Computed properties of Li2PtPdZn4 (R-3m)

The starting structure is that of LiMg2Pt (Fm-3m), with half of the Pt replaced by Pd and Mg replaced by Zn in one ordered arrangement.

How was it computed?
Structure relaxed by LDA in the program VASP. Relaxed separately: the machine-learned potential MACE-MPA-0.

Computing times, on virtual CPUs of a shared server
Method | k-points | One run
LDA (VASP) | 11×11×11 | 3.1 min on 2 CPUs
r2SCAN+rVV10 (VASP) | 11×11×11 | 7.7 min on 16 CPUs
MACE-MPA-0 | n/a | under 1 s on 1 CPU
One run is the wall time to compute the 8-atom cell from scratch, at fixed geometry with those k-points, plus any analysis of its bands, orbitals and charges, which differs between methods.

The density of states is a broadened average over interpolated bands, and can be 20% or more from the value at the Fermi level itself.

What does the calculation predict?
Property | LDA | MACE-MPA-0
Formation energy (eV/atom) | −0.522 | −0.510
Volume per atom (Å³) | 13.11 | 14.24
Bulk modulus (GPa) | n/a | 90
Density of states at E_F (states/eV per atom) | 0.30 | n/a
Shear modulus (GPa) | n/a | 23
Highest phonon at Γ (cm⁻¹) | n/a | 347

It has no band gap in LDA. Local-orbital PBEsol in the program SIESTA disagrees on the bulk modulus, giving 127 GPa.

What is known of its stability?
At 0 K, local-orbital PBEsol in the program SIESTA finds no imaginary vibration at the zone centre.

Where are the atoms?
data_Li2PtPdZn4
_symmetry_space_group_name_H-M 'R-3m'
_symmetry_Int_Tables_number 166
_cell_length_a 4.204
_cell_length_b 4.204
_cell_length_c 20.564
_cell_angle_alpha 90
_cell_angle_beta 90
_cell_angle_gamma 120
loop_
_atom_site_label
_atom_site_fract_x
_atom_site_fract_y
_atom_site_fract_z
Li1 0 0 0.251
Zn1 0 0 0.3752
Zn2 0 0 0.1254
Pd1 0 0 0.5
Pt1 0 0 0